Relaxed structures: BaSrTi2O6

Biaxial strain was applied to BaSrTi2O6 in the (001) plane. Positive strain is tensile. The atoms and the rest of the lattice relaxed, so that the only stress is the imposed one.

BaSrTi2O6 (Cm), relaxed in PBEsol (VASP):
{"group": "Cm", "cell": {"a": 5.581, "b": 5.573, "c": 7.877, "beta": 90.11}, "sites": [["Ba", "2a", 0.4984, 0.5, 0.5007], ["O", "2a", 0.4859, 0, 0.0051], ["O", "2a", 0.4905, 0, 0.5073], ["O", "4b", 0.2378, 0.2508, 0.248], ["O", "4b", 0.2381, 0.2509, 0.7627], ["Sr", "2a", 0.0031, 0, 0.9996], ["Ti", "2a", 0.0056, 0.5, 0.2429], ["Ti", "2a", 0.0066, 0.5, 0.7519]]}

BaSrTi2O6 (Cm), +1.5% biaxial strain in the (001) plane, relaxed in PBEsol (VASP):
{"group": "Cm", "cell": {"a": 5.664, "b": 5.657, "c": 7.778, "beta": 90.0}, "sites": [["Ba", "2a", 0.498, 0.5, 0.5029], ["O", "2a", 0.0139, 0.5, 0.5029], ["O", "2a", 0.0223, 0.5, 0.0029], ["O", "4b", 0.2655, 0.2465, 0.2456], ["O", "4b", 0.2655, 0.2465, 0.7602], ["Sr", "2a", 0.4896, 0.5, 0.0029], ["Ti", "2a", 0.486, 0, 0.757], ["Ti", "2a", 0.4861, 0, 0.2487]]}

BaSrTi2O6 (Cm), +1.5% biaxial strain in the (001) plane, relaxed in r2SCAN (our DFT code):
{"group": "Cm", "cell": {"a": 5.698, "b": 5.685, "c": 7.812, "beta": 90.01}, "sites": [["Ba", "2a", 0.0025, 0, 0.497], ["O", "2a", 0.4767, 0, 0.9973], ["O", "2a", 0.4865, 0, 0.4975], ["O", "4b", 0.233, 0.2552, 0.7556], ["O", "4b", 0.233, 0.2551, 0.2389], ["Sr", "2a", 0.0113, 0, 0.997], ["Ti", "2a", 0.0165, 0.5, 0.2418], ["Ti", "2a", 0.0168, 0.5, 0.7517]]}

BaSrTi2O6 (Cm), +3% biaxial strain in the (001) plane, relaxed in PBEsol (VASP):
{"group": "Cm", "cell": {"a": 5.748, "b": 5.74, "c": 7.703, "beta": 90.02}, "sites": [["Ba", "2a", 0.0052, 0, 0.4969], ["O", "2a", 0.4709, 0, 0.9973], ["O", "2a", 0.4818, 0, 0.4975], ["O", "4b", 0.2321, 0.2565, 0.24], ["O", "4b", 0.2322, 0.2565, 0.7546], ["Sr", "2a", 0.0165, 0, 0.9968], ["Ti", "2a", 0.0196, 0.5, 0.2426], ["Ti", "2a", 0.0196, 0.5, 0.7507]]}

BaSrTi2O6 (Cm), +3% biaxial strain in the (001) plane, relaxed in r2SCAN (our DFT code):
{"group": "Amm2", "cell": {"a": 7.737, "b": 5.769, "c": 5.783}, "sites": [["Ba", "2a", 0, 0, 0.9945], ["O", "2a", 0, 0, 0.5174], ["O", "2b", 0.5, 0, 0.5295], ["O", "8f", 0.2584, 0.2418, 0.2692], ["Sr", "2b", 0.5, 0, 0.9832], ["Ti", "4c", 0.2548, 0, 0.4783]]}

BaSrTi2O6 (Cm), +4.5% biaxial strain in the (001) plane, relaxed in PBEsol (VASP):
{"group": "Amm2", "cell": {"a": 7.632, "b": 5.824, "c": 5.832}, "sites": [["Ba", "2a", 0, 0, 0.9914], ["O", "2a", 0, 0, 0.5227], ["O", "2b", 0.5, 0, 0.5355], ["O", "8f", 0.2573, 0.2404, 0.2697], ["Sr", "2b", 0.5, 0, 0.9781], ["Ti", "4c", 0.2541, 0, 0.4756]]}

BaSrTi2O6 (Cm), +4.5% biaxial strain in the (001) plane, relaxed in r2SCAN (our DFT code):
{"group": "Amm2", "cell": {"a": 7.663, "b": 5.854, "c": 5.867}, "sites": [["Ba", "2b", 0.5, 0, 0.0085], ["O", "2a", 0, 0, 0.4646], ["O", "2b", 0.5, 0, 0.4785], ["O", "8f", 0.2416, 0.2387, 0.7291], ["Sr", "2a", 0, 0, 0.022], ["Ti", "4c", 0.2453, 0, 0.5262]]}

BaSrTi2O6 (Cm), +4.5% biaxial strain in the (001) plane, other dimensions held, relaxed in PBEsol (VASP):
{"group": "Cm", "cell": {"a": 5.832, "b": 5.824, "c": 7.878, "beta": 90.11}, "sites": [["Ba", "2a", 0.0087, 0, 0.5024], ["O", "2a", 0.4705, 0, 0.0034], ["O", "2a", 0.482, 0, 0.5039], ["O", "4b", 0.2271, 0.2582, 0.2462], ["O", "4b", 0.2275, 0.2583, 0.7605], ["Sr", "2a", 0.0246, 0, 0.0021], ["Ti", "2a", 0.0234, 0.5, 0.2474], ["Ti", "2a", 0.0237, 0.5, 0.7563]]}

BaSrTi2O6 (Cm), +4.5% biaxial strain in the (001) plane, other dimensions held, relaxed in r2SCAN (our DFT code):
{"group": "Cm", "cell": {"a": 5.867, "b": 5.854, "c": 7.932, "beta": 90.21}, "sites": [["Ba", "2a", 0.0086, 0, 0.5021], ["O", "2a", 0.4705, 0, 0.0038], ["O", "2a", 0.4833, 0, 0.5047], ["O", "4b", 0.2258, 0.26, 0.2454], ["O", "4b", 0.2265, 0.2602, 0.762], ["Sr", "2a", 0.0244, 0, 0.0016], ["Ti", "2a", 0.0252, 0.5, 0.2456], ["Ti", "2a", 0.0258, 0.5, 0.7564]]}
